Relaxed structures: Sn3C2Ge

Biaxial strain was applied to Sn3C2Ge in the (11-20) plane. Positive strain is tensile. Indices refer to the conventional cell of the ordered crystal (P63mc). The atoms and the rest of the lattice relaxed, so that the only stress is the imposed one.

Sn3C2Ge (P63mc), -1.5% biaxial strain in the (11-20) plane, relaxed in PBEsol (VASP):
{"group": "Cmc2_1", "cell": {"a": 3.794, "b": 6.404, "c": 18.934}, "sites": [["C", "4a", 0, 0.3292, 0.3016], ["C", "4a", 0, 0.3341, 0.95], ["Ge", "4a", 0, 0.0114, 0.6205], ["Sn", "4a", 0, 0.0016, 0.4831], ["Sn", "4a", 0, 0.3266, 0.1869], ["Sn", "4a", 0, 0.335, 0.8347]]}

Sn3C2Ge (P63mc), +1.5% biaxial strain in the (11-20) plane, relaxed in PBEsol (VASP):
{"group": "Cmc2_1", "cell": {"a": 3.707, "b": 6.599, "c": 19.51}, "sites": [["C", "4a", 0, 0.3344, 0.4489], ["C", "4a", 0, 0.3358, 0.8011], ["Ge", "4a", 0, 0.0084, 0.6205], ["Sn", "4a", 0, 0.0031, 0.4831], ["Sn", "4a", 0, 0.3331, 0.3353], ["Sn", "4a", 0, 0.3362, 0.6881]]}

Sn3C2Ge (P63mc), +3% biaxial strain in the (11-20) plane, relaxed in PBEsol (VASP):
{"group": "Cmc2_1", "cell": {"a": 3.676, "b": 6.697, "c": 19.799}, "sites": [["C", "4a", 0, 0.3359, 0.4482], ["C", "4a", 0, 0.3364, 0.8009], ["Ge", "4a", 0, 0.0117, 0.6208], ["Sn", "4a", 0, 0.0058, 0.4827], ["Sn", "4a", 0, 0.3338, 0.3354], ["Sn", "4a", 0, 0.3356, 0.6888]]}

Sn3C2Ge (P63mc), +3% biaxial strain in the (11-20) plane, other dimensions held, relaxed in PBEsol (VASP):
{"group": "Cmc2_1", "cell": {"a": 3.754, "b": 6.697, "c": 19.799}, "sites": [["C", "4a", 0, 0.3349, 0.8008], ["C", "4a", 0, 0.3352, 0.4483], ["Ge", "4a", 0, 0.0075, 0.6215], ["Sn", "4a", 0, 0.0035, 0.4827], ["Sn", "4a", 0, 0.3337, 0.3352], ["Sn", "4a", 0, 0.3349, 0.6884]]}
